Relaxed structures: CoP2

Films of CoP2 were cut with (001), (010) or (100) faces. Each has the bulk's composition, and bare surfaces. The in-plane lattice was held at the bulk's, and all atoms relaxed.

The (001) surface of CoP2 (P21/c), 10.2 Å film, relaxed in PBE:
24
Lattice="5.5398 0 0 0 5.5446 0 0 0 21.8851" pbc="T T F"
P 2.159 3.521 6.841
P 4.958 4.816 6.872
Co 2.964 5.506 7.247
P 3.696 2.034 7.418
Co 0.202 2.839 7.355
P 0.931 0.75 7.458
P 3.525 4.803 9.201
P 0.845 3.485 9.306
Co 4.314 2.76 9.516
Co 1.513 5.53 9.822
P 4.968 0.727 10.037
P 2.301 2.069 10.241
P 4.646 3.476 11.644
P 1.979 4.818 11.849
Co 5.433 0.015 12.063
Co 2.632 2.784 12.369
P 0.562 2.06 12.579
P 3.422 0.741 12.684
P 0.476 4.794 14.427
Co 1.205 2.706 14.53
P 3.25 3.511 14.467
Co 3.982 0.039 14.638
P 1.988 0.728 15.013
P 4.787 2.023 15.045

The (100) surface of CoP2 (P21/c), 10.1 Å film, relaxed in PBE:
24
Lattice="5.5446 0 0 0 5.6134 0 0 0 21.5032" pbc="T T F"
P 0.731 1.102 6.678
P 2.041 3.909 6.678
Co 2.719 1.916 7.12
Co 0.054 4.722 7.12
P 4.801 2.667 7.257
P 3.516 5.473 7.257
P 2.044 2.577 9.065
P 0.728 5.383 9.065
Co 2.778 0.504 9.367
Co 5.538 3.311 9.367
P 4.85 1.224 9.972
P 3.467 4.03 9.972
P 2.078 0.54 11.531
P 0.695 3.347 11.531
Co 0.006 1.259 12.136
Co 2.766 4.066 12.136
P 3.5 1.994 12.438
P 4.817 4.8 12.438
P 0.744 1.904 14.246
P 2.028 4.71 14.246
Co 2.826 2.654 14.383
Co 5.491 5.461 14.383
P 3.504 0.661 14.825
P 4.813 3.468 14.825
